Relaxed structures: CuAlSnSe4

In CuAlSnSe4, every Cu atom was replaced by Li or Au. Each began in the structure of CuAlSnSe4, and the atoms and the lattice relaxed within its symmetry.

CuAlSnSe4 (I-4), relaxed in HSE06 (VASP):
{"group": "I-4", "cell": {"a": 5.653, "c": 11.095}, "sites": [["Al", "2b", 0, 0, 0.5], ["Cu", "2a", 0, 0, 0], ["Se", "8g", 0.2289, 0.2624, 0.3758], ["Sn", "2d", 0, 0.5, 0.75]]}

CuAlSnSe4 (I-4), relaxed in PBEsol (VASP):
{"group": "I-4", "cell": {"a": 5.523, "c": 11.154}, "sites": [["Al", "2b", 0, 0, 0.5], ["Cu", "2a", 0, 0, 0], ["Se", "8g", 0.222, 0.7233, 0.1249], ["Sn", "2d", 0, 0.5, 0.75]]}

CuAlSnSe4 (I-4), relaxed in rVV10 (Quantum ESPRESSO):
{"group": "I-4", "cell": {"a": 5.623, "c": 11.371}, "sites": [["Al", "2b", 0, 0, 0.5], ["Cu", "2a", 0, 0, 0], ["Se", "8g", 0.2202, 0.2764, 0.375], ["Sn", "2d", 0, 0.5, 0.75]]}

LiAlSnSe4 (I-4), relaxed in PBEsol (VASP):
{"group": "I-4", "cell": {"a": 5.811, "c": 10.714}, "sites": [["Al", "2b", 0, 0, 0.5], ["Li", "2a", 0, 0, 0], ["Se", "8g", 0.2225, 0.256, 0.3723], ["Sn", "2d", 0, 0.5, 0.75]]}

LiAlSnSe4 (I-4), relaxed in r2SCAN (VASP):
{"group": "I-4", "cell": {"a": 5.911, "c": 10.708}, "sites": [["Al", "2b", 0, 0, 0.5], ["Li", "2a", 0, 0, 0], ["Se", "8g", 0.2276, 0.2467, 0.3747], ["Sn", "2d", 0, 0.5, 0.75]]}

AuAlSnSe4 (I-4), relaxed in HSE06 (VASP):
{"group": "I-4", "cell": {"a": 5.822, "c": 11.085}, "sites": [["Al", "2b", 0, 0, 0.5], ["Au", "2a", 0, 0, 0], ["Se", "8g", 0.22, 0.2479, 0.3706], ["Sn", "2d", 0, 0.5, 0.75]]}

AuAlSnSe4 (I-4), relaxed in PBEsol (VASP):
{"group": "I-4", "cell": {"a": 5.669, "c": 11.163}, "sites": [["Al", "2b", 0, 0, 0.5], ["Au", "2a", 0, 0, 0], ["Se", "8g", 0.211, 0.2634, 0.3683], ["Sn", "2d", 0, 0.5, 0.75]]}

AuAlSnSe4 (I-4), relaxed in r2SCAN (VASP):
{"group": "I-4", "cell": {"a": 5.79, "c": 11.126}, "sites": [["Al", "2b", 0, 0, 0.5], ["Au", "2a", 0, 0, 0], ["Se", "8g", 0.2171, 0.2516, 0.3704], ["Sn", "2d", 0, 0.5, 0.75]]}

AuAlSnSe4 (I-4), relaxed in rVV10 (Quantum ESPRESSO):
{"group": "I-4", "cell": {"a": 5.788, "c": 11.341}, "sites": [["Al", "2b", 0, 0, 0.5], ["Au", "2a", 0, 0, 0], ["Se", "8g", 0.2074, 0.2608, 0.3679], ["Sn", "2d", 0, 0.5, 0.75]]}
